Relaxed structures: CrIr4Rh2Pd

In CrIr4Rh2Pd, every Ir atom was replaced by Co or Cu. Each began in the structure of CrIr4Rh2Pd, and the atoms and the lattice relaxed within its symmetry.

CrCo4Rh2Pd (P-4m2), spin-polarized, relaxed in PBEsol (VASP) (doubtful):
{"group": "P-4m2", "cell": {"a": 3.616, "c": 7.283}, "sites": [["Co", "1b", 0.5, 0.5, 0], ["Co", "1c", 0.5, 0.5, 0.5], ["Co", "2g", 0, 0.5, 0.7593], ["Cr", "1a", 0, 0, 0], ["Pd", "1d", 0, 0, 0.5], ["Rh", "2g", 0, 0.5, 0.2388]]}

CrCo4Rh2Pd (P-4m2), held on the lattice of CrIr4Rh2Pd, spin-polarized, relaxed in PBEsol (VASP) (doubtful):
{"group": "P-4m2", "cell": {"a": 3.789, "c": 7.59}, "sites": [["Co", "1b", 0.5, 0.5, 0], ["Co", "1c", 0.5, 0.5, 0.5], ["Co", "2g", 0, 0.5, 0.7554], ["Cr", "1a", 0, 0, 0], ["Pd", "1d", 0, 0, 0.5], ["Rh", "2g", 0, 0.5, 0.2377]]}
